Monoclinic HfGeSi2O8 from first principles

This crystal was built from SnGeSi2O8 (C2/m; itself made from GeO2 by substitution) by replacing Sn by Hf.

VASP relaxed the cell in PBEsol, with PBE PAW potentials (O, Si, Ge_d, Hf_pv), a 520 eV cutoff, Gaussian smearing of 0.02 eV. That geometry also served for G0W0@PBE (VASP) and mBJ (VASP). A copy was also relaxed with the machine-learned potential PET-MAD-S 1.6.

Computing times, on virtual CPUs of a shared server
Method | k-points | One run
PBEsol (VASP) | 5×5×6 | not given
mBJ (VASP) | 5×5×6 | not given
HSE06@PBE (GPAW) | 3×3×3 | 3.1 min on 2 CPUs
G0W0@PBE (VASP) | 2×2×3 | not given
PET-MAD-S 1.6 | n/a | under 1 s on 1 CPU
One run is the wall time to compute the 12-atom cell from scratch, at fixed geometry with those k-points, plus any analysis of its bands, orbitals and charges, which differs between methods.

The G0W0@PBE gap is rough, as its k-mesh is coarse.

Property | Method and value
Band gap (eV) | PBEsol gives 3.24, G0W0@PBE gives 5.43, mBJ gives 4.93
Formation energy (eV/atom) | PBEsol gives −2.645
Volume per atom (Å³) | PBEsol gives 9.34, PET-MAD-S 1.6 gives 9.30
Bulk modulus (GPa) | PET-MAD-S 1.6 gives 264
Harmonic-mean electron mass (m_e) | PBEsol gives 0.397
Harmonic-mean hole mass (m_e) | PBEsol gives 1.47

In PBEsol the gap is direct; the valence edge is mainly O p; the conduction edge is mainly O s, Si s and Ge s.

At 0 K, PET-MAD-S 1.6 finds no imaginary vibration at the zone centre.

Monoclinic, C2/m (No. 12), with a = 8.781 Å, b = 5.781 Å, c = 4.417 Å, β = 91.4°
O 4i (0.341, 0, 0.297), 8j (0.106, 0.266, 0.213), 4i (0.158, 0, 0.660)
Si 4f (1/4, 1/4, 1/2)
Ge 2b (0, 1/2, 0)
Hf 2a (0, 0, 0)

Hf has 6 O at 2.02 to 2.07 Å; Si has 6 O at 1.77 to 1.89 Å; Ge has 6 O at 1.88 to 1.94 Å.